Relaxed structures: Pd3Ag3Sn2

Biaxial strain was applied to Pd3Ag3Sn2 in the (100) plane. Positive strain is tensile. Indices refer to the conventional cell of the ordered crystal (Pmm2). The atoms and the rest of the lattice relaxed, so that the only stress is the imposed one.

Pd3Ag3Sn2 (Pmm2), relaxed in r2SCAN (VASP):
{"group": "Pmm2", "cell": {"a": 4.701, "b": 5.862, "c": 5.011}, "sites": [["Ag", "1c", 0.5, 0, 0.6749], ["Ag", "2g", 0, 0.254, 0.8368], ["Pd", "1b", 0, 0.5, 0.3456], ["Pd", "2h", 0.5, 0.2495, 0.1698], ["Sn", "1a", 0, 0, 0.3111], ["Sn", "1d", 0.5, 0.5, 0.6552]]}

Pd3Ag3Sn2 (Pmm2), relaxed in rSCAN (VASP):
{"group": "Pmm2", "cell": {"a": 4.695, "b": 5.858, "c": 5.011}, "sites": [["Ag", "1c", 0.5, 0, 0.6753], ["Ag", "2g", 0, 0.254, 0.8369], ["Pd", "1b", 0, 0.5, 0.3454], ["Pd", "2h", 0.5, 0.2494, 0.1699], ["Sn", "1a", 0, 0, 0.3109], ["Sn", "1d", 0.5, 0.5, 0.6548]]}

Pd3Ag3Sn2 (Pmm2), -0.8% biaxial strain in the (100) plane, relaxed in r2SCAN (VASP):
{"group": "Pmm2", "cell": {"a": 4.741, "b": 5.812, "c": 4.974}, "sites": [["Ag", "1c", 0.5, 0, 0.6746], ["Ag", "2g", 0, 0.2534, 0.8363], ["Pd", "1b", 0, 0.5, 0.3445], ["Pd", "2h", 0.5, 0.25, 0.1694], ["Sn", "1a", 0, 0, 0.3125], ["Sn", "1d", 0.5, 0.5, 0.6569]]}

Pd3Ag3Sn2 (Pmm2), -0.8% biaxial strain in the (100) plane, relaxed in PBEsol (VASP):
{"group": "Pmm2", "cell": {"a": 4.696, "b": 5.734, "c": 4.936}, "sites": [["Ag", "1c", 0.5, 0, 0.6746], ["Ag", "2g", 0, 0.2531, 0.8365], ["Pd", "1b", 0, 0.5, 0.3423], ["Pd", "2h", 0.5, 0.2502, 0.1687], ["Sn", "1a", 0, 0, 0.3153], ["Sn", "1d", 0.5, 0.5, 0.6575]]}

Pd3Ag3Sn2 (Pmm2), -1.6% biaxial strain in the (100) plane, relaxed in r2SCAN (VASP):
{"group": "Pmm2", "cell": {"a": 4.781, "b": 5.765, "c": 4.934}, "sites": [["Ag", "1c", 0.5, 0, 0.6745], ["Ag", "2g", 0, 0.253, 0.8356], ["Pd", "1b", 0, 0.5, 0.3432], ["Pd", "2h", 0.5, 0.2504, 0.1693], ["Sn", "1a", 0, 0, 0.3139], ["Sn", "1d", 0.5, 0.5, 0.6585]]}

Pd3Ag3Sn2 (Pmm2), -1.6% biaxial strain in the (100) plane, relaxed in PBEsol (VASP):
{"group": "Pmm2", "cell": {"a": 4.735, "b": 5.688, "c": 4.896}, "sites": [["Ag", "1c", 0.5, 0, 0.6746], ["Ag", "2g", 0, 0.2527, 0.8358], ["Pd", "1b", 0, 0.5, 0.3411], ["Pd", "2h", 0.5, 0.2505, 0.1687], ["Sn", "1a", 0, 0, 0.3164], ["Sn", "1d", 0.5, 0.5, 0.6589]]}

Pd3Ag3Sn2 (Pmm2), -2.4% biaxial strain in the (100) plane, relaxed in r2SCAN (VASP):
{"group": "Pmm2", "cell": {"a": 4.821, "b": 5.718, "c": 4.894}, "sites": [["Ag", "1c", 0.5, 0, 0.6746], ["Ag", "2g", 0, 0.2526, 0.8348], ["Pd", "1b", 0, 0.5, 0.3416], ["Pd", "2h", 0.5, 0.2507, 0.1694], ["Sn", "1a", 0, 0, 0.3153], ["Sn", "1d", 0.5, 0.5, 0.66]]}

Pd3Ag3Sn2 (Pmm2), -2.4% biaxial strain in the (100) plane, relaxed in PBEsol (VASP):
{"group": "Pmm2", "cell": {"a": 4.774, "b": 5.642, "c": 4.856}, "sites": [["Ag", "1c", 0.5, 0, 0.6746], ["Ag", "2g", 0, 0.2523, 0.8352], ["Pd", "1b", 0, 0.5, 0.3399], ["Pd", "2h", 0.5, 0.2507, 0.1687], ["Sn", "1a", 0, 0, 0.3176], ["Sn", "1d", 0.5, 0.5, 0.6602]]}

Pd3Ag3Sn2 (Pmm2), -2.4% biaxial strain in the (100) plane, relaxed in rSCAN (VASP):
{"group": "Pmm2", "cell": {"a": 4.814, "b": 5.717, "c": 4.89}, "sites": [["Ag", "1c", 0.5, 0, 0.6749], ["Ag", "2g", 0, 0.2526, 0.8346], ["Pd", "1b", 0, 0.5, 0.3412], ["Pd", "2h", 0.5, 0.2507, 0.1697], ["Sn", "1a", 0, 0, 0.315], ["Sn", "1d", 0.5, 0.5, 0.6604]]}

Pd3Ag3Sn2 (Pmm2), -2.4% biaxial strain in the (100) plane, other dimensions held, relaxed in r2SCAN (VASP):
{"group": "Pmm2", "cell": {"a": 4.701, "b": 5.718, "c": 4.894}, "sites": [["Ag", "1c", 0.5, 0, 0.6743], ["Ag", "2g", 0, 0.2526, 0.8347], ["Pd", "1b", 0, 0.5, 0.3418], ["Pd", "2h", 0.5, 0.2503, 0.1698], ["Sn", "1a", 0, 0, 0.3146], ["Sn", "1d", 0.5, 0.5, 0.6602]]}

Pd3Ag3Sn2 (Pmm2), -2.4% biaxial strain in the (100) plane, other dimensions held, relaxed in PBEsol (VASP):
{"group": "Pmm2", "cell": {"a": 4.658, "b": 5.642, "c": 4.856}, "sites": [["Ag", "1c", 0.5, 0, 0.6742], ["Ag", "2g", 0, 0.2523, 0.8352], ["Pd", "1b", 0, 0.5, 0.3401], ["Pd", "2h", 0.5, 0.2504, 0.169], ["Sn", "1a", 0, 0, 0.3171], ["Sn", "1d", 0.5, 0.5, 0.6603]]}
